Relaxed structures: Al2O3

One point defect at a time was put into Al2O3: O vacancy; Al vacancy; O interstitial. The perfect cell has 40 atoms. Its lattice was held, and the atoms relaxed.

A neutral O interstitial in Al2O3 (R-3c), 40-atom cell, relaxed in PBE:
{"group": "C2", "cell": {"a": 10.363, "b": 9.618, "c": 7.069, "beta": 95.83}, "sites": [["Al", "4c", 0.1018, 0.2501, 0.8978], ["Al", "4c", 0.1036, 0.248, 0.3982], ["Al", "4c", 0.1042, 0.7488, 0.8968], ["Al", "4c", 0.1047, 0.7521, 0.3865], ["Al", "4c", 0.1456, 0.0014, 0.096], ["Al", "4c", 0.1461, 0.9973, 0.6035], ["Al", "4c", 0.1501, 0.4988, 0.1037], ["Al", "4c", 0.1564, 0.495, 0.6125], ["O", "2a", 0, 0.4048, 0], ["O", "2a", 0, 0.9039, 0], ["O", "2b", 0, 0.0953, 0.5], ["O", "4c", 0.0052, 0.5829, 0.3965], ["O", "4c", 0.0743, 0.8241, 0.651], ["O", "4c", 0.0755, 0.1741, 0.1526], ["O", "4c", 0.0794, 0.3228, 0.652], ["O", "4c", 0.0823, 0.6771, 0.1415], ["O", "4c", 0.1705, 0.0759, 0.8437], ["O", "4c", 0.1713, 0.9243, 0.3423], ["O", "4c", 0.1811, 0.5758, 0.8541], ["O", "4c", 0.1813, 0.4163, 0.3474], ["O", "4c", 0.2471, 0.6501, 0.5007], ["O", "4c", 0.2493, 0.3469, 0.0014]]}
